Computed properties of HfZrTaS6 (R3)

This crystal was modelled from Zr2TaSe6 (R-3; itself made from ZrSe2 by substitution) by replacing 50% of the Zr by Hf in an ordered pattern, then replacing Se by S.

Structure relaxed by r2SCAN+D3(BJ) in the program VASP. Also run on that structure: the hybrid HSE06+D3(BJ) (VASP).

Computing times, on virtual CPUs of a shared Intel Xeon server
Method | k-points | One run
r2SCAN+D3(BJ) (VASP) | 6×6×6 | not given
r2SCAN+D3(BJ) (GPAW) | 6×6×6 | 3.2 min on 8 CPUs
r2SCAN (VASP) | 6×6×6 | not given
TASK (VASP) | 6×6×6 | not given
HSE06+D3(BJ) (VASP) | 6×6×6 | not given
One run is the wall time to compute the 9-atom cell from scratch, at fixed geometry with those k-points, plus any analysis of its bands, orbitals and charges, which differs between methods. HSE06+D3(BJ) (VASP) takes its exact exchange from every second k-point along each axis.

The formation energy's elemental references include the S8 molecule. HSE06+D3(BJ) tends to make a metal's bands too wide and its moments too large, so a GGA is often nearer to measurement. The density of states is a broadened average over interpolated bands, and can be 20% or more from the value at the Fermi level itself.

The crystal is trigonal (R3). Its primitive cell in POSCAR format:
HfZrTaS6
1.0
3.0647 1.7694 5.8693
-3.0647 1.7694 5.8693
0 -3.5388 5.8693
S Hf Zr Ta
6 1 1 1
Direct
0.4204 0.0905 0.7378
0.9053 0.2579 0.5881
0.0905 0.7378 0.4204
0.5881 0.9053 0.2579
0.7378 0.4204 0.0905
0.2579 0.5881 0.9053
0.8333 0.8333 0.8333
0.1667 0.1667 0.1667
0.5 0.5 0.5

Property | r2SCAN+D3(BJ) | HSE06+D3(BJ)
Formation energy (eV/atom) | −1.633 | n/a
Volume per atom (Å³) | 21.22 | n/a
Density of states at E_F (states/eV per atom) | 0.39 | 0.30

It has no band gap in r2SCAN+D3(BJ), and the states at the Fermi level are mainly Ta d and Zr d. It has none in HSE06+D3(BJ) either.